Tetragonal CaIrAl3 from first principles

This crystal was built from CaIrSn3 (I4mm) by replacing Sn by Al.

Structure relaxed by r2SCAN in a DFT program. Relaxed separately: PBEsol.

Computing times, on virtual CPUs of a shared AMD EPYC server
Method | k-points | One run
r2SCAN | 9×9×9 | 46 s on 1 CPU
PBEsol | 9×9×9 | 37 s on 1 CPU
r2SCAN+SOC | 9×9×9 | 72 s on 1 CPU
HSE06 | 7×7×7 | 79 s on 2 CPUs
One run is the wall time to compute the 5-atom cell from scratch, at fixed geometry with those k-points, plus any analysis of its bands, orbitals and charges, which differs between methods.

The plasma energy is the unscreened one, from the bands' slopes on the Fermi surface, which was sampled on a fine grid of its own, and not on the k-mesh. It is not the plasmon's energy, which is shifted by transitions between bands. Among metals that have been measured, Drude fits to optical data mostly come within 10% of such values for simple and noble metals. They are up to about 40% lower for transition metals and their compounds, and lower still for strongly correlated ones. The mean over directions is a root mean square. Spin-orbit coupling can matter with Ir: in tests on metals with 5d elements, it lowered the plasma energy by 5% typically and 17% at most. The resistivity is only the part that phonons cause in a perfect, ordered crystal, by the Boltzmann equation with harmonic phonons and no thermal expansion. In tests, half of 74 compounds measured 1.1 to 2 times r2SCAN's value, or 1.2 to 2.1 times PBEsol's, in part from their defects. A quarter measured more, carbides often several times as much, and a few about a third less than was computed. Spin-orbit coupling is left out, and can matter with Ir: in tests with Ta, W, Re, Ir and Pt, leaving it out put the resistivity 4 to 36% low. The mean over directions is the inverse of the mean conductivity, and is near a polycrystal's value.

Method | Formation energy (eV/atom) | Volume per atom (Å³) | Resistivity from phonons at 300 K (mean over directions), in μΩ cm | Drude plasma energy (mean over directions), in eV
r2SCAN | −0.582 | 19.49 | 22.0 | 5.63
PBEsol | −0.495 | 19.25 | 22.7 | 5.49

It has no band gap in r2SCAN, and the states at the Fermi level are mainly Al p and Ir d. It has none in HSE06 either.

At 0 K, r2SCAN finds no imaginary vibration in a supercell of 135 atoms.

Tetragonal, I4mm (No. 107), with a = 4.219 Å, c = 10.949 Å
Ca 2a (0, 0, 0.0132)
Al 2a (0, 0, 0.4137), 4b (0, 1/2, 0.2533)
Ir 2a (0, 0, 0.6358)